Relaxed structures: YCo2Si2

Films of YCo2Si2 with (100) faces were cut to different thicknesses. Each has the bulk's composition, and bare surfaces. Indices refer to the conventional cell of the ordered crystal (I4/mmm). The in-plane lattice was held at the bulk's, and all atoms relaxed.

The (100) surface of YCo2Si2 (I4/mmm), 3.8 Å film, relaxed in r2SCAN (VASP):
10
Lattice="9.7188 0 0 0 3.8532 0 0 0 14.9166" pbc="T T F"
Si 1.273 1.927 6.248
Si 8.446 1.927 6.248
Co 2.316 0 6.774
Co 7.403 0 6.774
Y 4.859 1.927 6.805
Y 0 0 8.112
Co 2.543 1.927 8.142
Co 7.175 1.927 8.142
Si 3.587 0 8.668
Si 6.132 0 8.668

The (100) surface of YCo2Si2 (I4/mmm), 3.8 Å film, relaxed in PBEsol (GPAW):
10
Lattice="9.6923 0 0 0 3.8376 0 0 0 14.9166" pbc="T T F"
Si 1.256 1.919 6.216
Si 8.437 1.919 6.216
Co 2.317 0 6.785
Co 7.375 0 6.785
Y 4.846 1.919 6.818
Y 0 0 8.099
Co 2.529 1.919 8.132
Co 7.164 1.919 8.132
Si 3.59 0 8.7
Si 6.102 0 8.7
